Crystal record: LiVF5 (C2/c)

The starting structure is Materials Project mp-761275.

Method
VASP relaxed the atoms and the lattice in PBE+U, with PBE PAW potentials (Li_sv, F, V_pv), a 520 eV cutoff, Gaussian smearing of 0.05 eV, U = 3.25 eV on V d and 5×5×4 k-points along the computed cell's own vectors. r2SCAN was run once at that geometry, with no U, from the same starting spins. The spins are collinear and spin–orbit coupling is left out, so no moment has an orbital part. An atom's moment is the part within a sphere round it, so the atoms' moments needn't add up to the cell's. In a test, such moments on V to Ni lay typically 0.2 to 0.4 μB from measured ordered moments. In a test, a search of spin orders like the one below ended with antiparallel spins for three in four known antiferromagnets, and with parallel ones for seven in eight ferromagnets.

Computing times, on virtual CPUs of a shared server
Method | k-points | Work | Runs | Total CPU time
PBE+U (VASP) | 5×5×4 | 1 cell of 14 atoms, relaxed | 14 | 7.1 h
r2SCAN (VASP) | 5×5×4 | 1 cell of 14 atoms, fixed geometry | 1 | 42 min
A total includes any relaxation, mostly from another method's geometry, and further runs for band edges, spin states, other properties or references, whose cells and meshes can differ.

The PBE+U formation energy is against the pure elements, each relaxed by the same method but with no U on V. It includes the fitted corrections of Wang et al. (2021) that the Materials Project uses: −0.462 eV for each F and −1.700 eV for each V. In a test on known compounds, such values lay typically 0.05 eV per atom from measured enthalpies, and over 0.18 in one case of ten. It doesn't show whether the crystal is stable against other compounds.

Structure
The crystal is monoclinic, C2/c (No. 15), with a = 8.075 Å, b = 7.220 Å, c = 7.614 Å, β = 118.5°. These and the sites are of the conventional cell, and the computed one has 14 atoms.

Element | Site | Position | Spin moment in PBE+U (μB) | Spin moment in r2SCAN (μB)
Li | 4e | 0, 0.4114, 1/4 | 0.00 | 0.00
F | 8f | 0.0160, 0.2512, 0.4521 | 0.01 | 0.01
F | 8f | 0.2568, 0.0221, 0.1348 | −0.02 | −0.02
F | 4e | 0, 0.0659, 3/4 | 0.00 | 0.00
V | 4a | 0, 0, 0 | 0.99 | 0.97

Results
Net spin moment of the 14-atom cell: PBE+U gives 2.00 μB, r2SCAN gives 2.00 μB
Formation energy: PBE+U gives −3.124 eV/atom
Volume: PBE+U gives 13.93 Å³ per atom

In PBE+U the state given has parallel spins, and a gap at the computed k-points. Its spins started with sizes of 3 μB on V. The crystal was first relaxed from a start with parallel spins, and two other patterns of signs were then tried at that geometry. The first state is the one given. The nearest other had antiparallel spins that cancel, and lay within 1 meV per atom of V of it, above or below. So small a difference leaves the true order open. The relaxation kept the symmetry of the atoms and their starting spins. Any distortions of under 0.02 Å were then averaged out.